Relaxed structures: PbBi4Te7

One point defect at a time was put into PbBi4Te7: Pb-on-Bi antisite (site 1 of 2); Bi vacancy (site 2 of 2). The perfect cell has 36 atoms. Its lattice was held, and the atoms relaxed.

PbBi4Te7 (P-3m1), relaxed in PBE+D3(BJ) (VASP):
{"group": "P-3m1", "cell": {"a": 4.416, "c": 23.871}, "sites": [["Bi", "2d", "1/3", "2/3", 0.5842], ["Bi", "2d", "1/3", "2/3", 0.8336], ["Pb", "1a", 0, 0, 0], ["Te", "1b", 0, 0, 0.5], ["Te", "2c", 0, 0, 0.2384], ["Te", "2d", "1/3", "2/3", 0.0819], ["Te", "2d", "1/3", "2/3", 0.3434]]}

A neutral Pb-on-Bi antisite (site 1 of 2) in PbBi4Te7 (P-3m1), 36-atom cell, relaxed in PBE+D3(BJ) (VASP):
{"group": "P31m", "cell": {"a": 7.649, "c": 23.871}, "sites": [["Bi", "1a", 0, 0, 0.5853], ["Bi", "2b", "1/3", "2/3", 0.5846], ["Bi", "2b", "1/3", "2/3", 0.8318], ["Bi", "3c", 0, 0.3331, 0.1662], ["Bi", "3c", 0, 0.3334, 0.4156], ["Pb", "1a", 0, 0, 0.8337], ["Pb", "3c", 0, 0.6672, 0.9988], ["Te", "1a", 0, 0, 0.0833], ["Te", "1a", 0, 0, 0.3432], ["Te", "2b", "1/3", "2/3", 0.0826], ["Te", "2b", "1/3", "2/3", 0.3433], ["Te", "3c", 0, 0.3327, 0.657], ["Te", "3c", 0, 0.3369, 0.9197], ["Te", "3c", 0, 0.6617, 0.7606], ["Te", "3c", 0, 0.6662, 0.5], ["Te", "3c", 0, 0.6663, 0.2387]]}

A neutral Bi vacancy (site 2 of 2) in PbBi4Te7 (P-3m1), 36-atom cell, spin-polarized, relaxed in PBE+D3(BJ) (VASP):
{"group": "P31m", "cell": {"a": 7.649, "c": 23.871}, "sites": [["Bi", "1a", 0, 0, 0.1758], ["Bi", "2b", "1/3", "2/3", 0.1704], ["Bi", "2b", "1/3", "2/3", 0.4123], ["Bi", "3c", 0, 0.6586, 0.5779], ["Bi", "3c", 0, 0.6669, 0.832], ["Pb", "3c", 0, 0.3336, 0.0015], ["Te", "1a", 0, 0, 0.6508], ["Te", "1a", 0, 0, 0.9192], ["Te", "2b", "1/3", "2/3", 0.6534], ["Te", "2b", "1/3", "2/3", 0.9194], ["Te", "3c", 0, 0.3258, 0.4963], ["Te", "3c", 0, 0.3336, 0.7595], ["Te", "3c", 0, 0.3414, 0.2451], ["Te", "3c", 0, 0.6678, 0.0859], ["Te", "3c", 0, 0.6757, 0.3443]]}
